Ho8FeRh4B12 (C2/m)

The starting structure is that of Tb8Rh5C12 (C2/m), with Tb replaced by Ho, the Rh on one of its sites replaced by Fe, and C replaced by B.

Method
VASP relaxed the atoms and the lattice in PBE, with PBE PAW potentials (B, Fe_pv, Rh_pv, Ho_3), a 520 eV cutoff, Gaussian smearing of 0.1 eV and 7×4×7 k-points along the computed cell's own vectors. The spins are collinear and spin–orbit coupling is left out, so no moment has an orbital part. An atom's moment is the part within a sphere round it, so the atoms' moments needn't add up to the cell's.

Computing times, on virtual CPUs of a shared Intel Xeon server
Method | k-points | Work | Runs | Total CPU time
PBE (VASP) | 7×4×7 | 1 cell of 25 atoms, relaxed | 4 | 8.7 h
A total includes any relaxation, mostly from another method's geometry, and further runs for band edges, spin states, other properties or references, whose cells and meshes can differ.

A machine-learned potential finds that the relaxed structure, once disturbed, distorts and gains about 36 meV per atom or more. The atoms moved far, or the cell changed much in shape, as it relaxed. So its bonds may not be those of the starting structure. The 4f electrons of Ho are frozen in the core, as in Ho³⁺, so no computed moment includes theirs. By Hund's rules the free ion has 10 μB, from spin and orbit together, and a crystal's field can lower that. The PBE formation energy is against the pure elements, each relaxed by the same method, and has no fitted corrections. In a test on known compounds, such values lay typically 0.05 eV per atom from measured enthalpies, and over 0.18 in one case of ten. It doesn't show whether the crystal is stable against other compounds.

Structure
The crystal is monoclinic, C2/m (No. 12), with a = 27.981 Å, b = 3.604 Å, c = 7.221 Å, β = 103.9°. These and the sites are of the conventional cell, and the computed one has 25 atoms.

Element | Site | Position | Spin moment in PBE, without the 4f electrons of Ho (μB)
B | 4i | 0.0067, 0, 0.2968 | 0.00
B | 4i | 0.0310, 0, 0.5353 | 0.00
B | 4i | 0.8302, 0, 0.0820 | 0.00
B | 4i | 0.7665, 0, 0.0165 | 0.00
B | 4i | 0.1628, 0, 0.4225 | 0.00
B | 4i | 0.2292, 0, 0.4811 | 0.00
Fe | 2a | 0, 0, 0 | 0.01
Rh | 4i | 0.1138, 0, 0.6660 | 0.00
Rh | 4i | 0.1177, 0, 0.0833 | 0.00
Ho | 4i | 0.6957, 0, 0.2049 | 0.00
Ho | 4i | 0.3037, 0, 0.3041 | 0.00
Ho | 4i | 0.5811, 0, 0.3429 | 0.00
Ho | 4i | 0.4419, 0, 0.1609 | 0.00

Results
Net spin moment of the 25-atom cell, without the 4f electrons of Ho: PBE gives 0.00 μB
Formation energy: PBE gives −0.414 eV/atom
Volume: PBE gives 14.14 Å³ per atom

In PBE the state given has no atom with a moment of 0.1 μB or more, and no gap or one of under 0.1 eV. Its spins started with sizes of 3 μB on Fe. The crystal was relaxed from a start with parallel spins. No antiparallel start was tried, and one might keep its moments. The relaxation kept the symmetry of the atoms and their starting spins. Any distortions of under 0.02 Å were then averaged out.